HfRuCoAl (F-43m)

The starting structure is a calculated one from the Open Quantum Materials Database.

We optimised the atoms and lattice with plane-wave PBEsol in our DFT code, keeping the symmetry. For comparison we relaxed it with the machine-learned potential MACE-MPA-0, the hybrid HSEsol (our DFT code) and the hybrid HSE06 (our DFT code).

Computing times, on virtual CPUs of a shared AMD EPYC server
Method | k-points | One run
PBEsol (our DFT code) | 10×10×10 | 20 s on 1 CPU
r2SCAN (our DFT code) | 10×10×10 | 26 s on 1 CPU
OFR2 (VASP) | 10×10×10 | not given
HSEsol (our DFT code) | 8×8×8 | 50 s on 2 CPUs
HSE06 (our DFT code) | 8×8×8 | 63 s on 2 CPUs
RPA@PBEsol (VASP) | n/a | not given
MACE-MPA-0 | n/a | under 1 s on 1 CPU
PBEsol+DMFT (w2dynamics) | 18×18×18 | not given
One run is the wall time to compute the 4-atom cell from scratch, at fixed geometry with those k-points, plus any analysis of its bands, orbitals and charges, which differs between methods. The RPA's time for a cell covers about twenty starts of its program, on the primitive cell and several k-meshes, which count as one run. DMFT's k-points and times are for primitive cells, which can have fewer atoms, and one run covers its bands and all the iterations of its loop.

The properties listed below are for a state with no moment on Co. HSEsol is HSE06's screened hybrid on PBEsol in place of PBE. The density of states is a broadened average over interpolated bands, and can be 20% or more from the value at the Fermi level itself.

data_HfRuCoAl
_symmetry_space_group_name_H-M 'F-43m'
_symmetry_Int_Tables_number 216
_cell_length_a 6.087
_cell_length_b 6.087
_cell_length_c 6.087
_cell_angle_alpha 90
_cell_angle_beta 90
_cell_angle_gamma 90
loop_
_atom_site_label
_atom_site_fract_x
_atom_site_fract_y
_atom_site_fract_z
Al1 0 0 0.5
Co1 0.25 0.25 0.25
Ru1 0.25 0.25 0.75
Hf1 0 0 0

At 0 K, PBEsol finds no imaginary vibration in a supercell of 256 atoms. The RPA's numerical error is about 5 meV per atom in a crystal with a clear gap and 15 in one without (40 in a magnetic metal), or at times three times that, so it doesn't resolve smaller differences. Its formation energies count from magnetic elements whose own energies can be 0.1 to 0.2 eV per atom off. In RPA@PBEsol (VASP), at the PBEsol geometry and so with some strain energy, this crystal's formation energy from the elements is −0.664 eV/atom.

Property | PBEsol | MACE-MPA-0 | HSEsol | HSE06
Formation energy (eV/atom) | −0.666 | −0.652 | n/a | −0.732
Volume per atom (Å³) | 14.10 | 14.57 | 13.91 | 14.22
Bulk modulus (GPa) | 204 | 190 | 218 | 206
Density of states at E_F (states/eV per atom) | 0.11 | n/a | n/a | n/a
Shear modulus (GPa) | 108 | 95 | 139 | 134
Debye temperature from elasticity (K) | 435 | 411 | 490 | 482
Highest phonon at Γ (cm⁻¹) | 298 | 293 | 306 | 297

It has no band gap in PBEsol, and the states at the Fermi level are mainly Co d and Ru d. Dynamical mean-field theory (PBEsol+DMFT in w2dynamics; U = 7.3 eV and J = 0.88 eV on Co d; U = 4.7 eV and J = 0.62 eV on Ru d) describes the paramagnet at 600 K. Such results depend on U and J. The paramagnet is a Fermi liquid. It has a mass enhancement of 1.2 and no large unscreened d moment.